Relaxed structures: SnSi3CGe3

In SnSi3CGe3, a fraction x of the Si atoms was replaced by Pb. Every composition used one cell of 8 atoms with 3 of these sites, and the atoms and the lattice relaxed.

SnSi3CGe3 (Amm2), relaxed in r2SCAN:
{"group": "Amm2", "cell": {"a": 3.838, "b": 7.602, "c": 10.857}, "sites": [["C", "2a", 0, 0, 0.1409], ["Ge", "2a", 0, 0, 0.6276], ["Ge", "4e", 0.5, 0.2351, 0.3666], ["Si", "2b", 0.5, 0, 0.5019], ["Si", "4d", 0, 0.2168, 0.2379], ["Sn", "2b", 0.5, 0, 0.0207]]}

SnSi3CGe3 (Amm2), relaxed in PBEsol:
{"group": "Amm2", "cell": {"a": 3.833, "b": 7.587, "c": 10.829}, "sites": [["C", "2a", 0, 0, 0.14], ["Ge", "2a", 0, 0, 0.6288], ["Ge", "4e", 0.5, 0.2351, 0.3663], ["Si", "2b", 0.5, 0, 0.5026], ["Si", "4d", 0, 0.2158, 0.2374], ["Sn", "2b", 0.5, 0, 0.0212]]}

SnPbSi2CGe3 (Pm), relaxed in r2SCAN:
{"group": "Pm", "cell": {"a": 6.891, "b": 3.933, "c": 6.943, "beta": 109.37}, "sites": [["C", "1a", 0.1586, 0, 0.8932], ["Ge", "1a", 0.5949, 0, 0.3603], ["Ge", "1b", 0.1493, 0.5, 0.3747], ["Ge", "1b", 0.6051, 0.5, 0.87], ["Pb", "1a", 0.0064, 0, 0.5341], ["Si", "1a", 0.4549, 0, 0.9817], ["Si", "1b", 0.5022, 0.5, 0.5045], ["Sn", "1b", 0.0285, 0.5, 0.9814]]}

SnPbSi2CGe3 (Pm), relaxed in PBEsol:
{"group": "Pm", "cell": {"a": 6.893, "b": 3.898, "c": 6.951, "beta": 109.37}, "sites": [["C", "1a", 0.1585, 0, 0.8924], ["Ge", "1a", 0.5925, 0, 0.3581], ["Ge", "1b", 0.1506, 0.5, 0.373], ["Ge", "1b", 0.6072, 0.5, 0.8725], ["Pb", "1a", 0.004, 0, 0.5359], ["Si", "1a", 0.4536, 0, 0.9812], ["Si", "1b", 0.5038, 0.5, 0.5073], ["Sn", "1b", 0.0298, 0.5, 0.9797]]}

SnPb3CGe3 (Amm2), relaxed in PBEsol:
{"group": "Amm2", "cell": {"a": 4.179, "b": 8.604, "c": 12.081}, "sites": [["C", "2a", 0, 0, 0.1215], ["Ge", "2a", 0, 0, 0.6283], ["Ge", "4e", 0.5, 0.2362, 0.8782], ["Pb", "2b", 0.5, 0, 0.492], ["Pb", "4d", 0, 0.224, 0.2375], ["Sn", "2b", 0.5, 0, 0.0267]]}
